Trigonal Cd2Zn2TeSe2S from first principles

This crystal was built from CdZnO2 (R3m; itself made from ZnO by substitution) by replacing O by Se, then replacing 50% of the Se by Te in an ordered pattern, then making a 1 + 1 superlattice of Te and S (0001) planes (on the ordered crystal's own axes).

Method
VASP relaxed the cell in PBEsol, with PBE PAW potentials (S, Zn, Se, Cd, Te), a 450 eV cutoff, Gaussian smearing of 0.02 eV. A copy was also relaxed with the machine-learned potential SevenNet-l3i5+D3(BJ).

Computing times, on virtual CPUs of a shared server
Method | k-points | One run
PBEsol (VASP) | 5×5×5 | 1.7 min on 1 CPU
SevenNet-l3i5+D3(BJ) | n/a | under 1 s on 1 CPU
One run is the wall time to compute the 8-atom cell from scratch, at fixed geometry with those k-points, plus any analysis of its bands, orbitals and charges, which differs between methods.

Spin-orbit coupling is left out of the properties listed below, though the crystal holds Te. The formation energy's elemental references include the S8 molecule.

Structure
The crystal is trigonal (R3m). Its primitive cell in POSCAR format:
Cd2Zn2TeSe2S
1.0
2.0872 -3.6151 0
-2.0872 -3.6151 0
-2.0872 1.205 -13.6923
S Te Se Zn Cd
1 1 2 2 2
Direct
0.631 0.6845 0.9465
0.6288 0.1856 0.4432
0.1263 0.4369 0.6894
0.1114 0.9443 0.1671
0.0083 0.4959 0.5124
0.9929 0.0036 0.9893
0.5082 0.7459 0.7623
0.4932 0.2534 0.2398

Properties
Property | PBEsol | SevenNet-l3i5+D3(BJ)
Band gap (eV) | 0.31 | n/a
Formation energy (eV/atom) | −0.526 | −0.549
Volume per atom (Å³) | 25.83 | 26.15
Bulk modulus (GPa) | n/a | 52
Harmonic-mean electron mass (m_e) | 0.070 | n/a
Harmonic-mean hole mass (m_e) | 0.17 | n/a

In PBEsol the gap is direct in this ordered cell; the valence edge is mainly Te p.

Stability
At 0 K, SevenNet-l3i5+D3(BJ) finds no imaginary vibration in a supercell of 32 atoms.